Computed properties of TaCoRh (C2/m)

This crystal was built from TaRh2 (C2/m) by replacing 50% of the Rh by Co in an ordered pattern.

Method
Structure relaxed by r2SCAN in a DFT program. Relaxed separately: the hybrid HSE06, PBEsol and the machine-learned potential PET-OMat-S.

Computing times, on virtual CPUs of a shared AMD EPYC server
Method | k-points | One run
r2SCAN | 11×11×7 | 1.7 min on 1 CPU
PBEsol | 11×11×7 | 58 s on 1 CPU
r2SCAN (second run) | 11×11×7 | 56 s on 1 CPU
HSE06 | 9×9×6 | 44 s on 6 CPUs
PET-OMat-S | n/a | under 1 s on 1 CPU
One run is the wall time to compute the 6-atom cell from scratch, at fixed geometry with those k-points, plus any analysis of its bands, orbitals and charges, which differs between methods.

The properties listed below are for a state with no moment on Co. HSE06 tends to make a metal's bands too wide and its moments too large, so a GGA is often nearer to measurement. The density of states is a broadened average over interpolated bands, and can be 20% or more from the value at the Fermi level itself.

Properties
Property | r2SCAN | HSE06 | PBEsol | PET-OMat-S
Formation energy (eV/atom) | −0.295 | −0.243 | −0.374 | −0.360
Volume per atom (Å³) | 13.75 | 13.62 | 13.58 | 14.07
Bulk modulus (GPa) | n/a | 269 | 268 | 235
Density of states at E_F (states/eV per atom) | 0.69 | 0.41 | 0.75 | n/a
Shear modulus (GPa) | n/a | 109 | 100 | 93
Debye temperature from elasticity (K) | n/a | 390 | 374 | 363
Highest phonon at Γ (cm⁻¹) | 261 | 276 | 262 | 245

It has no band gap in r2SCAN, and the states at the Fermi level are mainly Co d and Rh d. It has none in HSE06 either.

Stability
At 0 K, r2SCAN finds no imaginary vibration at the zone centre.

Structure
The crystal is monoclinic (C2/m). Its primitive cell in POSCAR format:
TaCoRh
1.0
-1.9313 -4.1117 0.0005
1.931 -4.1118 0.0006
-0.0001 1.2483 5.1953
Rh Co Ta
2 2 2
Direct
0 0 0
0 0 0.5
0.3287 0.3287 0.6899
0.6713 0.6713 0.3101
0.3444 0.3444 0.2056
0.6556 0.6556 0.7944